Relaxed structures: Y3CoTe

Films of Y3CoTe with (110) faces were cut to different thicknesses. Each has the bulk's composition, and bare surfaces. Indices refer to the conventional cell of the ordered crystal (P21/m). The in-plane lattice was held at the bulk's, and all atoms relaxed.

The (110) surface of Y3CoTe (P21/m), 3.5 Å film, relaxed in PBEsol:
10
Lattice="8.3488 0 0 -2.2339 8.5985 0 0 0 16.0246" pbc="T T F"
Y 3.816 0.588 6.983
Y -0.379 4.31 7.008
Y 4.299 6.429 7.114
Co 1.301 6.139 7.493
Te 5.094 3.383 7.867
Te 1.021 1.723 8.157
Co 2.58 7.565 8.532
Y -0.418 7.274 8.911
Y 6.494 0.796 9.017
Y 2.299 4.517 9.041

The (110) surface of Y3CoTe (P21/m), 6.9 Å film, relaxed in PBEsol:
20
Lattice="8.3488 0 0 -2.2339 8.5985 0 0 0 19.4841" pbc="T T F"
Y 4.134 1.298 6.646
Te 1.077 1.971 6.622
Co 2.341 7.781 7.642
Y -0.452 7.729 7.741
Y -0.603 4.309 7.76
Y 7.105 0.712 8.314
Y 4.19 5.996 8.65
Co 1.249 6.067 8.812
Te 5.092 2.988 8.966
Y 1.941 3.225 9.461
Y 4.174 0.134 10.023
Te 1.023 0.371 10.518
Co 2.632 5.89 10.672
Y -0.309 5.961 10.834
Y 7.358 2.647 11.17
Y 4.333 4.227 11.743
Y 4.484 7.648 11.724
Co 1.54 4.175 11.842
Y 1.98 2.061 12.838
Te 5.037 1.388 12.862

The (110) surface of Y3CoTe (P21/m), 10.4 Å film, relaxed in PBEsol:
30
Lattice="8.3488 0 0 -2.2339 8.5985 0 0 0 22.9435" pbc="T T F"
Y 4.18 1.355 6.641
Te 1.159 2.028 6.64
Y -0.37 7.699 7.608
Co 2.419 7.784 7.555
Y -0.614 4.292 7.767
Y 7.111 0.724 8.187
Y 4.175 5.983 8.786
Co 1.28 6.062 8.754
Te 5.043 2.98 9.052
Y 1.923 3.306 9.566
Y 2.007 8.596 9.992
Te 1.069 0.41 10.24
Co 2.433 5.932 10.803
Y -0.345 5.976 10.836
Y 7.359 2.577 11.183
Y 4.87 7.633 11.76
Y 4.226 4.234 12.107
Co 1.448 4.279 12.141
Te 5.046 1.202 12.703
Y 1.874 1.614 12.952
Y 1.958 6.904 13.378
Te -1.162 7.231 13.891
Co 2.601 4.148 14.19
Y -0.294 4.228 14.158
Y 7.353 0.888 14.757
Y 4.495 5.918 15.176
Y 4.251 2.511 15.335
Co 1.462 2.426 15.389
Y 1.935 0.257 16.303
Te 2.722 8.182 16.304

The (110) surface of Y3CoTe (P21/m), 13.8 Å film, relaxed in PBEsol:
40
Lattice="8.3488 0 0 -2.2339 8.5985 0 0 0 26.403" pbc="T T F"
Te 1.147 2.039 6.631
Y 4.176 1.393 6.66
Y -0.38 7.721 7.617
Co 2.403 7.825 7.56
Y -0.617 4.306 7.765
Y 7.109 0.742 8.213
Y 4.15 5.974 8.728
Co 1.271 6.068 8.741
Te 5.046 2.991 9.088
Y 1.916 3.307 9.558
Y 4.227 0.012 10.002
Te 1.074 0.434 10.26
Co 2.445 5.906 10.757
Y -0.345 5.97 10.839
Y 7.363 2.59 11.233
Y 4.831 7.621 11.673
Y 4.186 4.192 12.119
Co 1.427 4.265 12.116
Te 5.016 1.192 12.747
Y 1.873 1.664 13.002
Y 2.008 6.799 13.401
Te -1.135 7.272 13.656
Co 2.454 4.199 14.287
Y -0.305 4.272 14.284
Y 7.398 0.843 14.73
Y 4.867 5.873 15.17
Y 4.226 2.493 15.564
Co 1.436 2.558 15.646
Te 2.807 8.029 16.143
Y -0.346 8.452 16.401
Y 1.965 5.156 16.845
Te -1.165 5.473 17.315
Co 2.61 2.396 17.662
Y -0.269 2.49 17.675
Y 5.121 7.721 18.19
Y 4.498 4.158 18.638
Co 1.478 0.638 18.843
Y 4.261 0.743 18.786
Y -0.295 7.07 19.743
Te 2.734 6.425 19.772
